Al3GaTiO8 (Cm)

Al3GaTiO8 was derived from Ga4TiO8 (C2/m) by replacing 75% of the Ga by Al in an ordered pattern.

HSE06: hybrid DFT, gave the structure
r2SCAN: meta-GGA DFT, relaxed for itself
SevenNet-0: machine-learned potential, relaxed for itself

Computing times, on virtual CPUs of a shared AMD EPYC server
Method | k-points | One run
HSE06 | 5×5×5 | 1.9 min on 2 CPUs
r2SCAN | 9×9×9 | 3.5 min on 1 CPU
SevenNet-0 | n/a | under 1 s on 1 CPU
One run is the wall time to compute the 13-atom cell from scratch, at fixed geometry with those k-points, plus any analysis of its bands, orbitals and charges, which differs between methods. Semilocal runs correct the energies, forces and stresses of HSE06 for a coarse k-mesh, and a single run's time leaves them out.

The HSE06 k-mesh is coarse, which can put its gap about 0.05 eV off.

data_Al3GaTiO8
_symmetry_space_group_name_H-M 'Cm'
_symmetry_Int_Tables_number 8
_cell_length_a 11.889
_cell_length_b 2.957
_cell_length_c 9.29
_cell_angle_alpha 90
_cell_angle_beta 123.83
_cell_angle_gamma 90
loop_
_atom_site_label
_atom_site_fract_x
_atom_site_fract_y
_atom_site_fract_z
O1 0.9005 0 0.3126
O2 0.104 0 0.6866
O3 0.8275 0 0.7766
O4 0.1675 0 0.2186
O5 0.6434 0 0.4624
O6 0.3576 0 0.5492
O7 0.5551 0 0.9126
O8 0.4431 0 0.0845
Ti1 0.9967 0 0.9959
Ga1 0.7633 0 0.3658
Al1 0.237 0 0.6345
Al2 0.5367 0 0.7108
Al3 0.4676 0 0.2899

Ti has 6 O at 1.91 to 1.97 Å; Ga has 6 O at 1.90 to 2.06 Å.

Property | Method and value
Band gap (eV) | HSE06 gives 4.34, r2SCAN gives 2.98
Formation energy (eV/atom) | HSE06 gives −2.919, r2SCAN gives −3.057, SevenNet-0 gives −2.821
Volume per atom (Å³) | HSE06 gives 10.43, r2SCAN gives 10.46, SevenNet-0 gives 10.81
Bulk modulus (GPa) | SevenNet-0 gives 155

In HSE06 the gap is nearly direct.

At 0 K, HSE06 finds no imaginary vibration at the zone centre. Its HSE06 energy of mixing from Ga4TiO8 and Al4TiO8 in the C2/m structure is +7 meV/atom.